Relaxed structures: LiIO3

In LiIO3, one Li atom in 6 was replaced by Co, Cd or Pb. All runs used one cell of 30 atoms, in which the atoms and the lattice relaxed.

Co substituting for Li in LiIO3 (P3), 1 in 6, spin-polarized, relaxed in r2SCAN (VASP):
{"group": "R3", "cell": {"a": 9.448, "c": 15.465}, "sites": [["Co", "3a", 0, 0, 0.6961], ["I", "9b", 0.0006, 0.3326, 0.0011], ["I", "9b", 0.0006, 0.6658, 0.8348], ["Li", "3a", 0, 0, 0.0271], ["Li", "3a", 0, 0, 0.1932], ["Li", "3a", 0, 0, 0.3585], ["Li", "3a", 0, 0, 0.5218], ["Li", "3a", 0, 0, 0.8625], ["O", "9b", 0.05, 0.1951, 0.2792], ["O", "9b", 0.0521, 0.1977, 0.6094], ["O", "9b", 0.0539, 0.1957, 0.9466], ["O", "9b", 0.1884, 0.7193, 0.1105], ["O", "9b", 0.1902, 0.7201, 0.7789], ["O", "9b", 0.1918, 0.7221, 0.4467]]}

Co substituting for Li in LiIO3 (P3), 1 in 6, spin-polarized, relaxed in PBEsol (VASP):
{"group": "R3", "cell": {"a": 9.346, "c": 15.264}, "sites": [["Co", "3a", 0, 0, 0.6972], ["I", "9b", 0.0001, 0.6656, 0.5026], ["I", "9b", 0.0015, 0.3336, 0.0036], ["Li", "3a", 0, 0, 0.0264], ["Li", "3a", 0, 0, 0.1924], ["Li", "3a", 0, 0, 0.3586], ["Li", "3a", 0, 0, 0.5239], ["Li", "3a", 0, 0, 0.8629], ["O", "9b", 0.0602, 0.1977, 0.6125], ["O", "9b", 0.0619, 0.2007, 0.2785], ["O", "9b", 0.062, 0.2005, 0.9448], ["O", "9b", 0.1935, 0.7285, 0.1106], ["O", "9b", 0.1961, 0.7316, 0.7775], ["O", "9b", 0.1996, 0.1333, 0.7765]]}

Cd substituting for Li in LiIO3 (P3), 1 in 6, spin-polarized, relaxed in r2SCAN (VASP):
{"group": "R3", "cell": {"a": 9.56, "c": 15.902}, "sites": [["Cd", "3a", 0, 0, 0.6902], ["I", "9b", 0.0009, 0.6601, 0.8361], ["I", "9b", 0.0018, 0.3452, 0.6668], ["Li", "3a", 0, 0, 0.0313], ["Li", "3a", 0, 0, 0.1907], ["Li", "3a", 0, 0, 0.3517], ["Li", "3a", 0, 0, 0.5081], ["Li", "3a", 0, 0, 0.8699], ["O", "9b", 0.0387, 0.1881, 0.2787], ["O", "9b", 0.058, 0.2153, 0.6044], ["O", "9b", 0.0624, 0.1943, 0.9497], ["O", "9b", 0.1858, 0.7164, 0.4545], ["O", "9b", 0.1863, 0.717, 0.1092], ["O", "9b", 0.1885, 0.7174, 0.7801]]}

Cd substituting for Li in LiIO3 (P3), 1 in 6, spin-polarized, relaxed in PBEsol (VASP):
{"group": "R3", "cell": {"a": 9.45, "c": 15.697}, "sites": [["Cd", "3a", 0, 0, 0.6899], ["I", "9b", 0.0018, 0.6613, 0.8374], ["I", "9b", 0.0027, 0.3458, 0.6688], ["Li", "3a", 0, 0, 0.0294], ["Li", "3a", 0, 0, 0.1905], ["Li", "3a", 0, 0, 0.3533], ["Li", "3a", 0, 0, 0.5104], ["Li", "3a", 0, 0, 0.8681], ["O", "9b", 0.0512, 0.1945, 0.279], ["O", "9b", 0.0697, 0.2201, 0.6048], ["O", "9b", 0.0741, 0.2001, 0.9483], ["O", "9b", 0.1926, 0.7298, 0.453], ["O", "9b", 0.1934, 0.7304, 0.1095], ["O", "9b", 0.1952, 0.7298, 0.779]]}

Pb substituting for Li in LiIO3 (P3), 1 in 6, relaxed in r2SCAN (VASP):
{"group": "R3", "cell": {"a": 9.685, "c": 16.355}, "sites": [["I", "9b", 0.0006, 0.6546, 0.8369], ["I", "9b", 0.0055, 0.3615, 0.6647], ["Li", "3a", 0, 0, 0.0327], ["Li", "3a", 0, 0, 0.188], ["Li", "3a", 0, 0, 0.346], ["Li", "3a", 0, 0, 0.4968], ["Li", "3a", 0, 0, 0.8728], ["O", "9b", 0.0267, 0.1806, 0.2781], ["O", "9b", 0.0587, 0.2347, 0.6025], ["O", "9b", 0.0819, 0.1951, 0.9523], ["O", "9b", 0.1796, 0.7122, 0.4607], ["O", "9b", 0.1851, 0.7122, 0.7814], ["O", "9b", 0.1854, 0.7169, 0.1086], ["Pb", "3a", 0, 0, 0.6892]]}

Pb substituting for Li in LiIO3 (P3), 1 in 6, relaxed in PBEsol (VASP):
{"group": "R3", "cell": {"a": 9.59, "c": 16.157}, "sites": [["I", "9b", 0.0011, 0.6552, 0.8377], ["I", "9b", 0.0062, 0.3601, 0.666], ["Li", "3a", 0, 0, 0.0325], ["Li", "3a", 0, 0, 0.1899], ["Li", "3a", 0, 0, 0.3483], ["Li", "3a", 0, 0, 0.4994], ["Li", "3a", 0, 0, 0.8724], ["O", "9b", 0.0394, 0.1874, 0.2787], ["O", "9b", 0.0684, 0.2371, 0.6016], ["O", "9b", 0.0894, 0.1994, 0.951], ["O", "9b", 0.185, 0.723, 0.4588], ["O", "9b", 0.1913, 0.7229, 0.7811], ["O", "9b", 0.1924, 0.7291, 0.1082], ["Pb", "3a", 0, 0, 0.6888]]}
